Computed properties of InAl5As3Bi3 (P3m1)

InAl5As3Bi3 was derived from InAl5As3Sb3 (P3m1; itself made from AlAs by substitution) by replacing Sb by Bi.

Structure relaxed by r2SCAN in our DFT code. Relaxed separately: PBEsol (our DFT code).

Computing times, on virtual CPUs of a shared AMD EPYC server
Method | k-points | One run
r2SCAN (our DFT code) | 7×7×1 | 43 s on 1 CPU
PBEsol (our DFT code) | 7×7×1 | 31 s on 1 CPU
rMGGAC (VASP) | 7×7×1 | not given
LAK (VASP) | 7×7×1 | not given
revM11 (VASP) | 4×4×1 | not given
One run is the wall time to compute the 12-atom cell from scratch, at fixed geometry with those k-points, plus any analysis of its bands, orbitals and charges, which differs between methods.

For the thermal conductivity, force constants were fitted to randomly displaced supercells, with k-meshes of their own, for the phonons' Boltzmann equation with three-phonon, four-phonon and isotope scattering. The crystal is perfect, ordered and at its 0 K volume, and conduction and scattering by electrons are left out. With r2SCAN or PBEsol, half of about 90 measured crystals came within a fifth and nine in ten within a factor of 2, not counting the softest and most anharmonic, for which no value is given. Where a gap was too narrow for Born charges, long-range dipole forces are left out, which in tests changed a value by up to about 10%. A random alloy can conduct several times less than an ordered one, and tens of times less if its masses differ widely. A learned potential lacks long-range dipole forces, and is typically 10 to 25% from DFT.

The crystal is trigonal (P3m1). Its primitive cell in extended XYZ format, in Å:
12
Lattice="4.3055 0 0 -2.1527 3.7287 0 0 0 21.1614" pbc="T T T"
Al 0 0 0.002
Al 0 2.486 3.773
Al 2.153 1.243 6.938
Al 0 0 10.701
Al 2.153 1.243 17.4
As 2.153 1.243 4.469
As 0 2.486 11.393
As 2.153 1.243 14.954
In 0 2.486 14.052
Bi 0 2.486 1.025
Bi 0 0 7.961
Bi 0 0 18.429

Property | r2SCAN | PBEsol
Formation energy (eV/atom) | −0.217 | −0.071
Volume per atom (Å³) | 28.31 | 28.12
Mean lattice thermal conductivity at 300 K (W/(m K)) | 15.0 | 9.7
Bulk modulus (GPa) | n/a | 52

It has no band gap in r2SCAN. revM11 typically makes a semiconductor's gap 4.3 eV too wide. The hybrid revM11 in the program VASP disagrees on the band gap, giving 4.10 eV. rMGGAC in the program VASP disagrees on the band gap, giving 0.65 eV.

At 0 K, r2SCAN finds no imaginary vibration at the zone centre.